Relaxed structures: Tl2Ba2CuO6

Biaxial strain was applied to Tl2Ba2CuO6 in the (001) plane. Positive strain is tensile. The atoms and the rest of the lattice relaxed, so that the only stress is the imposed one.

Tl2Ba2CuO6 (Cmce), relaxed in PBE (Quantum ESPRESSO) (doubtful):
{"group": "Cmce", "cell": {"a": 5.513, "b": 23.839, "c": 5.58}, "sites": [["Ba", "8f", 0, 0.081, 0.4991], ["Cu", "4a", 0, 0, 0], ["O", "8e", 0.25, 0, 0.75], ["O", "8f", 0, 0.117, 0.999], ["O", "8f", 0, 0.2117, 0.5435], ["Tl", "8f", 0, 0.2021, 0.9828]]}

Tl2Ba2CuO6 (Cmce), -0.8% biaxial strain in the (001) plane, relaxed in PBE (Quantum ESPRESSO) (doubtful):
{"group": "Cmce", "cell": {"a": 5.469, "b": 23.656, "c": 5.618}, "sites": [["Ba", "8f", 0, 0.0813, 0.4991], ["Cu", "4a", 0, 0, 0], ["O", "8e", 0.25, 0, 0.75], ["O", "8f", 0, 0.1163, 0.9992], ["O", "8f", 0, 0.2113, 0.5459], ["Tl", "8f", 0, 0.202, 0.9818]]}

Tl2Ba2CuO6 (Cmce), -1.6% biaxial strain in the (001) plane, relaxed in PBE (Quantum ESPRESSO) (doubtful):
{"group": "Cmce", "cell": {"a": 5.425, "b": 23.465, "c": 5.656}, "sites": [["Ba", "8f", 0, 0.0815, 0.499], ["Cu", "4a", 0, 0, 0], ["O", "8e", 0.25, 0, 0.75], ["O", "8f", 0, 0.1155, 0.9994], ["O", "8f", 0, 0.2109, 0.5486], ["Tl", "8f", 0, 0.2018, 0.9807]]}

Tl2Ba2CuO6 (Cmce), -2.4% biaxial strain in the (001) plane, relaxed in PBE (Quantum ESPRESSO) (doubtful):
{"group": "Cmce", "cell": {"a": 5.381, "b": 23.274, "c": 5.69}, "sites": [["Ba", "8f", 0, 0.0818, 0.499], ["Cu", "4a", 0, 0, 0], ["O", "8e", 0.25, 0, 0.75], ["O", "8f", 0, 0.1147, 0.9998], ["O", "8f", 0, 0.2104, 0.5509], ["Tl", "8f", 0, 0.2017, 0.9799]]}

Tl2Ba2CuO6 (Cmce), -2.4% biaxial strain in the (001) plane, other dimensions held, relaxed in PBE (Quantum ESPRESSO) (doubtful):
{"group": "Cmce", "cell": {"a": 5.381, "b": 23.274, "c": 5.582}, "sites": [["Ba", "8f", 0, 0.0821, 0.4991], ["Cu", "4a", 0, 0, 0], ["O", "8e", 0.25, 0, 0.75], ["O", "8f", 0, 0.1146, 0.0009], ["O", "8f", 0, 0.2101, 0.5436], ["Tl", "8f", 0, 0.2016, 0.9834]]}
